Relaxed structures: Ca2ScNbO6

In Ca2ScNbO6, every Ca atom was replaced by Sr or Ba. Each began in the structure of Ca2ScNbO6, and the atoms and the lattice relaxed within its symmetry.

Ba2ScNbO6 (P4/mmm), unstable to distortion according to a learned potential, relaxed in PBE (VASP):
{"group": "P4/mmm", "cell": {"a": 4.146, "c": 8.386}, "sites": [["Ba", "2g", 0, 0, 0.2688], ["Nb", "1c", 0.5, 0.5, 0], ["O", "2e", 0, 0.5, 0.5], ["O", "2f", 0, 0.5, 0], ["O", "2h", 0.5, 0.5, 0.2327], ["Sc", "1d", 0.5, 0.5, 0.5]]}

Sr2ScNbO6 (P4/mmm), held on the lattice of Ca2ScNbO6, relaxed in PBE (VASP):
{"group": "P4/mmm", "cell": {"a": 4.027, "c": 8.114}, "sites": [["Nb", "1c", 0.5, 0.5, 0], ["O", "2e", 0, 0.5, 0.5], ["O", "2f", 0, 0.5, 0], ["O", "2h", 0.5, 0.5, 0.2381], ["Sc", "1d", 0.5, 0.5, 0.5], ["Sr", "2g", 0, 0, 0.2776]]}
